Relaxed structures: TiSn3Se8

In TiSn3Se8, every Se atom was replaced by S or Te. Each began in the structure of TiSn3Se8, and the atoms and the lattice relaxed within its symmetry.

TiSn3S8 (P-3m1), relaxed in PBE+D3(BJ) (VASP):
{"group": "P-3m1", "cell": {"a": 3.601, "c": 22.966}, "sites": [["S", "2d", "1/3", "2/3", 0.1906], ["S", "2d", "1/3", "2/3", 0.4422], ["S", "2d", "1/3", "2/3", 0.6787], ["S", "2d", "1/3", "2/3", 0.9346], ["Sn", "1a", 0, 0, 0], ["Sn", "2c", 0, 0, 0.256], ["Ti", "1b", 0, 0, 0.5]]}

TiSn3S8 (P-3m1), held on the lattice of TiSn3Se8, relaxed in PBE+D3(BJ) (VASP):
{"group": "P-3m1", "cell": {"a": 3.767, "c": 23.821}, "sites": [["S", "2d", "1/3", "2/3", 0.1981], ["S", "2d", "1/3", "2/3", 0.4473], ["S", "2d", "1/3", "2/3", 0.68], ["S", "2d", "1/3", "2/3", 0.939], ["Sn", "1a", 0, 0, 0], ["Sn", "2c", 0, 0, 0.2591], ["Ti", "1b", 0, 0, 0.5]]}
